Hexagonal K2CdZnAs2 from first principles

This crystal was modelled from K2HgZnAs2 (P-6m2; itself made from KHgAs by substitution) by replacing Hg by Cd.

PBEsol: plane-wave DFT, gave the structure
HSEsol: hybrid DFT, at the PBEsol geometry
PET-OMat-S: machine-learned potential, relaxed for itself
r2SCAN: meta-GGA DFT, relaxed for itself

Computing times, on virtual CPUs of a shared Intel Xeon (Granite Rapids) server
Method | k-points | One run
PBEsol | 10×10×4 | 97 s on 1 CPU
r2SCAN | 10×10×4 | 56 s on 1 CPU
HSEsol | 6×6×2 | 2.6 min on 2 CPUs
PET-OMat-S | n/a | under 1 s on 1 CPU
One run is the wall time to compute the 6-atom cell from scratch, at fixed geometry with those k-points, plus any analysis of its bands, orbitals and charges, which differs between methods.

Band gap (eV): PBEsol gives 0.00, HSEsol gives 0.34
Formation energy (eV/atom): PBEsol gives −0.386, PET-OMat-S gives −0.417, r2SCAN gives −0.544
Volume per atom (Å³): PBEsol gives 27.76, PET-OMat-S gives 29.64, r2SCAN gives 28.25
Bulk modulus (GPa): PBEsol gives 31, PET-OMat-S gives 27
Shear modulus (GPa): PBEsol gives 19, PET-OMat-S gives 18
Highest TO phonon at Γ (cm⁻¹): PBEsol gives 223, PET-OMat-S gives 216

It has no band gap in PBEsol.

At 0 K, PBEsol finds no imaginary vibration at the zone centre.

The crystal is hexagonal (P-6m2). Its primitive cell in JSON:
{"lattice_angstrom": [[4.368, 0.0, 0.0], [-2.184, 3.7828, 0.0], [0.0, 0.0, 10.0806]], "species": ["K", "K", "Zn", "As", "As", "Cd"], "fractional": [[0.0, 0.0, 0.2538], [0.0, 0.0, 0.7462], [0.3333, 0.6667, 0.5], [0.6667, 0.3333, 0.5], [0.3333, 0.6667, 0.0], [0.6667, 0.3333, 0.0]]}